Cubic TiOsIrAl from first principles

The starting structure is a calculated one from the Alexandria database (agm002327983).

The geometry is from r2SCAN (VASP, 450 eV cutoff) under symmetry constraints. Single-point runs followed with the hybrid HSE06 (Quantum ESPRESSO).

Computing times, on virtual CPUs of a shared Intel Xeon server
Method | k-points | One run
r2SCAN (VASP) | 8×8×8 | not given
TPSS (Quantum ESPRESSO) | 8×8×8 | 9.4 min on 1 CPU
HLE17 (VASP) | 8×8×8 | not given
HSE06 (Quantum ESPRESSO) | 5×5×5 | 10 min on 16 CPUs
sX-LDA (VASP) | 5×5×5 | not given
RPA@r2SCAN (VASP) | n/a | not given
One run is the wall time to compute the 4-atom cell from scratch, at fixed geometry with those k-points, plus any analysis of its bands, orbitals and charges, which differs between methods. The RPA's time for a cell covers about twenty starts of its program, on the primitive cell and several k-meshes, which count as one run.

The HSE06 k-mesh misses a band edge, which was reached by a step of 0.15 eV along the r2SCAN bands. Spin-orbit coupling is left out of the gap, though the crystal holds Ir and Os. A mobility here is the drift mobility that phonons alone allow, with no impurities, defects or alloy disorder; a Hall mobility can be 0.6 to 2 times that. It is from the Boltzmann equation at the r2SCAN geometry, with bands fitted to a separate HSE06 run and spin–orbit coupling added. The phonons and couplings are PBEsol's, as the program for them takes no meta-GGA. The phonons are adjusted to match the speeds of sound and zone-centre vibrations of r2SCAN (VASP), and PBEsol's permittivity is lowered by a rule tuned to measured ones. In tests with r2SCAN the mobility was 0.7 to 1.2 times the highest measured one for the purest crystals (Si, Ge, GaAs and InP). Across 33 crystals this ratio was typically 1.3, as it was with PBEsol, and between 0.8 and 5 in four cases out of five. A change of under about 10% can be numerical.

Band gap (eV): r2SCAN gives 0.37, HSE06 gives 0.93
Formation energy (eV/atom): r2SCAN gives −1.004
Volume per atom (Å³): r2SCAN gives 14.06
Electron mobility at 300 K (mean over directions), in cm²/(V s): r2SCAN gives 322

In r2SCAN the gap is indirect; the valence edge is mainly Ti d, Os d and Ir d; the conduction edge is mainly Ti d. All-electron LDA in the program Elk disagrees on the band gap, giving 0.00 eV. LDA in the program ABINIT disagrees on the band gap, giving 0.00 eV.

At 0 K, r2SCAN finds no imaginary vibration at the zone centre. The RPA's numerical error is about 5 meV per atom in a crystal with a clear gap and 15 in one without, or at times three times that, so it doesn't resolve smaller differences. In RPA@r2SCAN (VASP), at the r2SCAN geometry, this crystal's formation energy from the elements is −0.893 eV/atom.

The crystal is cubic (F-43m). Its primitive cell in extended XYZ format, in Å:
4
Lattice="0 3.0407 3.0407 3.0407 0 3.0407 3.0407 3.0407 0" pbc="T T T"
Al 3.041 3.041 3.041
Ti 0 0 0
Os 4.561 4.561 4.561
Ir 1.52 1.52 1.52